Relaxed structures: CdO

One point defect at a time was put into CdO: O vacancy; Cd vacancy. The perfect cell has 32 atoms. Its lattice was held, and the atoms relaxed.

A neutral O vacancy in CdO (F-43m), 32-atom cell, relaxed in r2SCAN (VASP):
{"group": "I-43m", "cell": {"a": 10.188}, "sites": [["Cd", "8c", 0.1111, 0.1111, 0.8889], ["Cd", "24g", 0.1246, 0.3732, 0.6268], ["O", "6b", 0, 0, 0.5], ["O", "24g", 0.0025, 0.2454, 0.7546]]}

A neutral Cd vacancy in CdO (F-43m), 32-atom cell, spin-polarized, relaxed in r2SCAN (VASP):
{"group": "I-43m", "cell": {"a": 10.188}, "sites": [["Cd", "6b", 0, 0, 0.5], ["Cd", "24g", 0.0034, 0.2489, 0.7511], ["O", "8c", 0.1381, 0.1381, 0.1381], ["O", "24g", 0.1227, 0.3745, 0.3745]]}
